Computed properties of ZrTi5AlAs2 (Amm2)

This crystal was derived from Zr6AlAs2 (P-62m) by replacing 83.3% of the Zr by Hf in an ordered pattern, then replacing Hf by Ti.

The geometry is from r2SCAN (our DFT code, 500 eV cutoff) under symmetry constraints. Values from the hybrid HSE06 (our DFT code), PBEsol (our DFT code) and the machine-learned potential PET-MAD-S 1.6 follow a separate relaxation.

Computing times, on virtual CPUs of a shared AMD EPYC server
Method | k-points | One run
r2SCAN (our DFT code) | 5×5×9 | 66 s on 1 CPU
r2SCAN (GPAW) | 5×5×9 | not given
PBEsol (our DFT code) | 5×5×9 | 47 s on 1 CPU
OFR2 (VASP) | 5×5×9 | not given
r2SCAN+SOC (our DFT code) | 5×5×9 | 2.1 min on 2 CPUs
HSE06 (our DFT code) | 5×5×9 | 98 s on 6 CPUs
PET-MAD-S 1.6 | n/a | under 1 s on 1 CPU
One run is the wall time to compute the 9-atom cell from scratch, at fixed geometry with those k-points, plus any analysis of its bands, orbitals and charges, which differs between methods.

HSE06 tends to make a metal's bands too wide and its moments too large, so a GGA is often nearer to measurement. The density of states is a broadened average over interpolated bands, and can be 20% or more from the value at the Fermi level itself.

data_ZrTi5AlAs2
_symmetry_space_group_name_H-M 'Amm2'
_symmetry_Int_Tables_number 38
_cell_length_a 3.663
_cell_length_b 12.013
_cell_length_c 7.014
_cell_angle_alpha 90
_cell_angle_beta 90
_cell_angle_gamma 90
loop_
_atom_site_label
_atom_site_fract_x
_atom_site_fract_y
_atom_site_fract_z
Al1 0 0 0.0155
As1 0.5 0.1709 0.4937
Ti1 0 0 0.4046
Ti2 0 0.2934 0.2937
Zr1 0.5 0 0.7436
Ti3 0.5 0.1284 0.1308

Property | Method and value
Formation energy (eV/atom) | r2SCAN gives −0.667, HSE06 gives −0.688, PBEsol gives −0.621, PET-MAD-S 1.6 gives −0.671
Volume per atom (Å³) | r2SCAN gives 17.15, HSE06 gives 16.95, PBEsol gives 16.69, PET-MAD-S 1.6 gives 17.14
Bulk modulus (GPa) | PET-MAD-S 1.6 gives 130
Density of states at E_F (states/eV per atom) | r2SCAN gives 0.40, HSE06 gives 0.26, PBEsol gives 0.45

It has no band gap in r2SCAN, and the states at the Fermi level are mainly Ti d. It has none in HSE06 either.

At 0 K, PET-MAD-S 1.6 finds no imaginary vibration in a supercell of 36 atoms.